Crystal record: Ga4AlBAs4Sb2 (Cm)

This crystal was derived from Ga2BAs2Sb (Imm2; itself made from GaAs by substitution) by replacing 50% of the B by Al in an ordered pattern.

How was it computed?
Structure relaxed by HSE06 in our DFT code. Relaxed separately: r2SCAN (our DFT code).

Computing times, on virtual CPUs of a shared AMD EPYC server
Method | k-points | One run
HSE06 (our DFT code) | 4×4×4 | 2.4 min on 4 CPUs
r2SCAN (our DFT code) | 4×4×4 | 2.1 min on 1 CPU
rSCAN (GPAW) | 4×4×4 | not given
DD-PBE0 (VASP) | 2×2×2 | not given
One run is the wall time to compute the 12-atom cell from scratch, at fixed geometry with those k-points, plus any analysis of its bands, orbitals and charges, which differs between methods. One run of DD-PBE0 (VASP) leaves out the run for its permittivity.

Spin-orbit coupling is left out of the properties listed below, though the crystal holds Sb.

Where are the atoms?
data_Ga4AlBAs4Sb2
_symmetry_space_group_name_H-M 'Cm'
_symmetry_Int_Tables_number 8
_cell_length_a 6.969
_cell_length_b 12.015
_cell_length_c 6.968
_cell_angle_alpha 90
_cell_angle_beta 109.08
_cell_angle_gamma 90
loop_
_atom_site_label
_atom_site_fract_x
_atom_site_fract_y
_atom_site_fract_z
Al1 0.0121 0 0.9879
B1 0.5111 0 0.4869
Ga1 0.4942 0.1675 0.0071
Ga2 0.4933 0.3233 0.5065
As1 0.1127 0.3515 0.3836
As2 0.1252 0.1713 0.8792
Sb1 0.6162 0 0.8363
Sb2 0.1597 0 0.386

What does the calculation predict?
Method | Band gap (eV) | Formation energy (eV/atom) | Volume per atom (Å³) | Bulk modulus (GPa)
HSE06 | 1.12 | −0.267 | 22.97 | 72
r2SCAN | 0.74 | −0.260 | 22.94 | 72

In HSE06 the gap is direct in this ordered cell. BEEF-vdW typically makes a semiconductor's gap 0.9 eV too narrow. BEEF-vdW in the program VASP disagrees on the band gap, giving 0.09 eV. OptB88-vdW in the program VASP disagrees on the band gap, giving 0.28 eV. Local-orbital PBEsol in the program CP2K has no result, as it failed a test of convergence.

What is known of its stability?
At 0 K, PBEsol in our DFT code finds no imaginary vibration at the zone centre. Its HSE06 energy of mixing from Ga2BAs2Sb and Ga2AlAs2Sb in the Imm2 structure is +19 meV/atom.